Relaxed structures: PbHfO3

A uniaxial stress strained PbHfO3 along [010]. Positive strain is tensile. The atoms and the rest of the lattice relaxed, so that the only stress is the imposed one.

PbHfO3 (Pbam), relaxed in PBE (VASP):
{"group": "Pbam", "cell": {"a": 5.898, "b": 11.776, "c": 8.239}, "sites": [["Hf", "8i", 0.2421, 0.1238, 0.2504], ["O", "4e", 0, 0, 0.2698], ["O", "4f", 0, 0.5, 0.2902], ["O", "4g", 0.2108, 0.5985, 0], ["O", "4h", 0.2312, 0.6533, 0.5], ["O", "8i", 0.0241, 0.2589, 0.2223], ["Pb", "4g", 0.2085, 0.3699, 0], ["Pb", "4h", 0.2039, 0.3752, 0.5]]}

PbHfO3 (Pbam), -1% uniaxial strain along [010], relaxed in PBE (VASP):
{"group": "Pbam", "cell": {"a": 5.919, "b": 11.658, "c": 8.261}, "sites": [["Hf", "8i", 0.2427, 0.1239, 0.2504], ["O", "4e", 0, 0, 0.2697], ["O", "4f", 0, 0.5, 0.2898], ["O", "4g", 0.211, 0.5986, 0], ["O", "4h", 0.2315, 0.6531, 0.5], ["O", "8i", 0.024, 0.259, 0.2226], ["Pb", "4g", 0.2085, 0.3701, 0], ["Pb", "4h", 0.2044, 0.3753, 0.5]]}

PbHfO3 (Pbam), -0.5% uniaxial strain along [010], relaxed in PBE (VASP):
{"group": "Pbam", "cell": {"a": 5.909, "b": 11.717, "c": 8.25}, "sites": [["Hf", "8i", 0.2424, 0.1239, 0.2504], ["O", "4e", 0, 0, 0.2698], ["O", "4f", 0, 0.5, 0.29], ["O", "4g", 0.2109, 0.5985, 0], ["O", "4h", 0.2313, 0.6532, 0.5], ["O", "8i", 0.024, 0.259, 0.2224], ["Pb", "4g", 0.2085, 0.37, 0], ["Pb", "4h", 0.2041, 0.3752, 0.5]]}

PbHfO3 (Pbam), +0.5% uniaxial strain along [010], relaxed in PBE (VASP):
{"group": "Pbam", "cell": {"a": 5.888, "b": 11.835, "c": 8.228}, "sites": [["Hf", "8i", 0.2417, 0.1238, 0.2504], ["O", "4e", 0, 0, 0.2699], ["O", "4f", 0, 0.5, 0.2903], ["O", "4g", 0.2107, 0.5985, 0], ["O", "4h", 0.231, 0.6534, 0.5], ["O", "8i", 0.0241, 0.2588, 0.2221], ["Pb", "4g", 0.2084, 0.3697, 0], ["Pb", "4h", 0.2036, 0.3753, 0.5]]}

PbHfO3 (Pbam), +1% uniaxial strain along [010], relaxed in PBE (VASP):
{"group": "Pbam", "cell": {"a": 5.879, "b": 11.894, "c": 8.217}, "sites": [["Hf", "8i", 0.2414, 0.1238, 0.2503], ["O", "4e", 0, 0, 0.27], ["O", "4f", 0, 0.5, 0.2906], ["O", "4g", 0.2107, 0.5985, 0], ["O", "4h", 0.2308, 0.6534, 0.5], ["O", "8i", 0.0241, 0.2587, 0.2219], ["Pb", "4g", 0.2083, 0.3695, 0], ["Pb", "4h", 0.2033, 0.3753, 0.5]]}

PbHfO3 (Pbam), +1% uniaxial strain along [010], other dimensions held, relaxed in PBE (VASP):
{"group": "Pbam", "cell": {"a": 5.898, "b": 11.894, "c": 8.239}, "sites": [["Hf", "8i", 0.2408, 0.1235, 0.2503], ["O", "4e", 0, 0, 0.2688], ["O", "4f", 0, 0.5, 0.2895], ["O", "4g", 0.2107, 0.5998, 0], ["O", "4h", 0.2304, 0.6526, 0.5], ["O", "8i", 0.0246, 0.2588, 0.223], ["Pb", "4g", 0.2059, 0.3689, 0], ["Pb", "4h", 0.2003, 0.3746, 0.5]]}
